Relaxed structures: Mn2AlSb

A uniaxial stress strained Mn2AlSb along [001]. Positive strain is tensile. Indices refer to the conventional cell of the ordered crystal (P21). The atoms and the rest of the lattice relaxed, so that the only stress is the imposed one.

Mn2AlSb (P21), -1% uniaxial strain along [001], spin-polarized, relaxed in PBE (VASP):
{"group": "P2_1", "cell": {"a": 4.894, "b": 5.0, "c": 4.956, "beta": 90.53}, "sites": [["Al", "2a", 0.0884, 0.8435, 0.6465], ["Mn", "2a", 0.1055, 0.3646, 0.8579], ["Mn", "2a", 0.3793, 0.1393, 0.3515], ["Sb", "2a", 0.3998, 0.6525, 0.1708]]}

Mn2AlSb (P21), +1% uniaxial strain along [001], spin-polarized, relaxed in PBE (VASP):
{"group": "P2_1", "cell": {"a": 4.924, "b": 4.981, "c": 4.993, "beta": 90.68}, "sites": [["Al", "2a", 0.3531, 0.1562, 0.9124], ["Mn", "2a", 0.1396, 0.64, 0.8943], ["Mn", "2a", 0.3542, 0.3581, 0.3755], ["Sb", "2a", 0.1699, 0.8458, 0.3987]]}

Mn2AlSb (P21), +2% uniaxial strain along [001], spin-polarized, relaxed in PBE (VASP):
{"group": "P2_1", "cell": {"a": 4.907, "b": 4.973, "c": 5.042, "beta": 90.77}, "sites": [["Al", "2a", 0.353, 0.156, 0.9127], ["Mn", "2a", 0.1384, 0.6421, 0.8943], ["Mn", "2a", 0.3551, 0.3569, 0.3734], ["Sb", "2a", 0.1696, 0.845, 0.3984]]}

Mn2AlSb (P21), +2% uniaxial strain along [001], other dimensions held, spin-polarized, relaxed in PBE (VASP):
{"group": "P2_1", "cell": {"a": 4.939, "b": 4.99, "c": 5.042, "beta": 90.62}, "sites": [["Al", "2a", 0.3532, 0.1563, 0.913], ["Mn", "2a", 0.1388, 0.6409, 0.8943], ["Mn", "2a", 0.3555, 0.3574, 0.3745], ["Sb", "2a", 0.1698, 0.8453, 0.3985]]}
